Crystal record: CsKAgInCl6 (F-43m)

CsKAgInCl6 was derived from Cs2AgInCl6 (Fm-3m) by replacing 50% of the Cs by K in an ordered pattern.

Method
We optimised the atoms and lattice with plane-wave PBEsol in VASP, keeping the symmetry. We then ran the hybrid HSE06@PBE (GPAW) on the result. For comparison we relaxed it with the machine-learned potential PET-OMAD-S and r2SCAN (GPAW).

Computing times, on virtual CPUs of a shared server
Method | k-points | One run
PBEsol (VASP) | 4×4×4 | not given
r2SCAN (GPAW) | 4×4×4 | 3.8 min on 4 CPUs
HSE06@PBE (GPAW) | 3×3×3 | 2.3 min on 4 CPUs
PET-OMAD-S | n/a | under 1 s on 1 CPU
One run is the wall time to compute the 10-atom cell from scratch, at fixed geometry with those k-points, plus any analysis of its bands, orbitals and charges, which differs between methods.

A machine-learned potential finds that this structure, once disturbed, distorts and gains at least 6 meV per atom.

Structure
{"space_group": "F-43m (No. 216)", "abc_angstrom": [10.324, 10.324, 10.324], "angles": [90, 90, 90], "sites": [["Cl", "24f", 0, 0, 0.2445], ["Ag", "4b", 0, 0, 0.5], ["In", "4a", 0, 0, 0], ["K", "4c", 0.25, 0.25, 0.25], ["Cs", "4d", 0.25, 0.25, 0.75]]}

In has 6 Cl at 2.52 Å; Ag has 6 Cl at 2.64 Å.

Properties
Band gap (eV): PBEsol gives 0.77, HSE06@PBE gives 2.23, r2SCAN gives 1.55
Formation energy (eV/atom): PBEsol gives −1.398, PET-OMAD-S gives −1.395, r2SCAN gives −1.639
Volume per atom (Å³): PBEsol gives 27.51, PET-OMAD-S gives 27.53, r2SCAN gives 28.47
Harmonic-mean electron mass (m_e): PBEsol gives 0.260, r2SCAN gives 0.298

In PBEsol the gap is direct; the valence edge is mainly Ag d and Cl p; the conduction edge is mainly In s and Ag s.

Stability
At 0 K, PBEsol finds it unstable, with imaginary vibration at the zone centre (down to 46i cm⁻¹).